Computed properties of In4Cu4BiSb3 (P-43m)

In4Cu4BiSb3 was modelled from InNiSb (F-43m) by replacing Ni by Cu, then replacing 25% of the Sb by Bi in an ordered pattern.

We optimised the atoms and lattice with plane-wave r2SCAN in VASP, keeping the symmetry. For comparison we relaxed it with PBEsol (VASP) and the machine-learned potential PET-OMat-S.

Computing times, on virtual CPUs of a shared AMD EPYC server
Method | k-points | One run
r2SCAN (VASP) | 5×5×5 | not given
r2SCAN (GPAW) | 5×5×5 | 7.9 min on 8 CPUs
PBEsol (VASP) | 5×5×5 | not given
PET-OMat-S | n/a | under 1 s on 1 CPU
One run is the wall time to compute the 12-atom cell from scratch, at fixed geometry with those k-points, plus any analysis of its bands, orbitals and charges, which differs between methods.

In a related crystal, the density of states within 0.4 eV of E_F still moved on a denser k-mesh. The density of states is a broadened average over interpolated bands, and can be 20% or more from the value at the Fermi level itself.

Property | r2SCAN | PBEsol | PET-OMat-S
Formation energy (eV/atom) | 0.040 | 0.045 | 0.041
Volume per atom (Å³) | 22.56 | 22.05 | 23.25
Bulk modulus (GPa) | n/a | n/a | 60
Density of states within 0.4 eV of E_F (states/eV per atom) | 0.46 | 0.48 | n/a

It has no band gap in r2SCAN.

At 0 K, PET-OMat-S finds no imaginary vibration at the zone centre. In r2SCAN it is unstable against its elements.

The crystal is cubic (P-43m). Its primitive cell in POSCAR format:
In4Cu4BiSb3
1.0
0 0 -6.4687
0 -6.4687 0
-6.4687 0 0
Cu In Bi Sb
4 4 1 3
Direct
0.006 0.006 0.006
0.006 0.494 0.494
0.494 0.006 0.494
0.494 0.494 0.006
0.25 0.25 0.25
0.25 0.75 0.75
0.75 0.25 0.75
0.75 0.75 0.25
0.75 0.75 0.75
0.75 0.25 0.25
0.25 0.75 0.25
0.25 0.25 0.75